Relaxed structures: MgPt2In

In MgPt2In, every In atom was replaced by Zn or Ga. Each began in the structure of MgPt2In, and the atoms and the lattice relaxed within its symmetry.

MgPt2In (P4/mmm), relaxed in LDA (Quantum ESPRESSO):
{"group": "P4/mmm", "cell": {"a": 4.109, "c": 3.744}, "sites": [["In", "1c", 0.5, 0.5, 0], ["Mg", "1a", 0, 0, 0], ["Pt", "2e", 0, 0.5, 0.5]]}

MgPt2In (P4/mmm), relaxed in OFR2 (VASP):
{"group": "P4/mmm", "cell": {"a": 4.152, "c": 3.776}, "sites": [["In", "1c", 0.5, 0.5, 0], ["Mg", "1a", 0, 0, 0], ["Pt", "2e", 0, 0.5, 0.5]]}

MgPt2In (P4/mmm), relaxed in MS2 (GPAW):
{"group": "P4/mmm", "cell": {"a": 4.147, "c": 3.772}, "sites": [["In", "1c", 0.5, 0.5, 0], ["Mg", "1a", 0, 0, 0], ["Pt", "2e", 0, 0.5, 0.5]]}

MgPt2In (P4/mmm), relaxed in N12-SX (VASP):
{"group": "P4/mmm", "cell": {"a": 4.163, "c": 3.795}, "sites": [["In", "1c", 0.5, 0.5, 0], ["Mg", "1a", 0, 0, 0], ["Pt", "2e", 0, 0.5, 0.5]]}

MgPt2Zn (P4/mmm), relaxed in PBEsol (our DFT code):
{"group": "P4/mmm", "cell": {"a": 4.054, "c": 3.536}, "sites": [["Mg", "1a", 0, 0, 0], ["Pt", "2e", 0, 0.5, 0.5], ["Zn", "1c", 0.5, 0.5, 0]]}

MgPt2Zn (P4/mmm), relaxed in LDA (Quantum ESPRESSO):
{"group": "P4/mmm", "cell": {"a": 4.019, "c": 3.489}, "sites": [["Mg", "1a", 0, 0, 0], ["Pt", "2e", 0, 0.5, 0.5], ["Zn", "1c", 0.5, 0.5, 0]]}

MgPt2Zn (P4/mmm), relaxed in MS2 (GPAW):
{"group": "P4/mmm", "cell": {"a": 4.047, "c": 3.535}, "sites": [["Mg", "1a", 0, 0, 0], ["Pt", "2e", 0, 0.5, 0.5], ["Zn", "1c", 0.5, 0.5, 0]]}

MgPt2Ga (P4/mmm), relaxed in LDA (Quantum ESPRESSO):
{"group": "P4/mmm", "cell": {"a": 4.004, "c": 3.587}, "sites": [["Ga", "1c", 0.5, 0.5, 0], ["Mg", "1a", 0, 0, 0], ["Pt", "2e", 0, 0.5, 0.5]]}

MgPt2Ga (P4/mmm), relaxed in OFR2 (VASP):
{"group": "P4/mmm", "cell": {"a": 4.038, "c": 3.613}, "sites": [["Ga", "1c", 0.5, 0.5, 0], ["Mg", "1a", 0, 0, 0], ["Pt", "2e", 0, 0.5, 0.5]]}

MgPt2Ga (P4/mmm), relaxed in MS2 (GPAW):
{"group": "P4/mmm", "cell": {"a": 4.036, "c": 3.623}, "sites": [["Ga", "1c", 0.5, 0.5, 0], ["Mg", "1a", 0, 0, 0], ["Pt", "2e", 0, 0.5, 0.5]]}

MgPt2Ga (P4/mmm), relaxed in N12-SX (VASP):
{"group": "P4/mmm", "cell": {"a": 4.055, "c": 3.628}, "sites": [["Ga", "1c", 0.5, 0.5, 0], ["Mg", "1a", 0, 0, 0], ["Pt", "2e", 0, 0.5, 0.5]]}
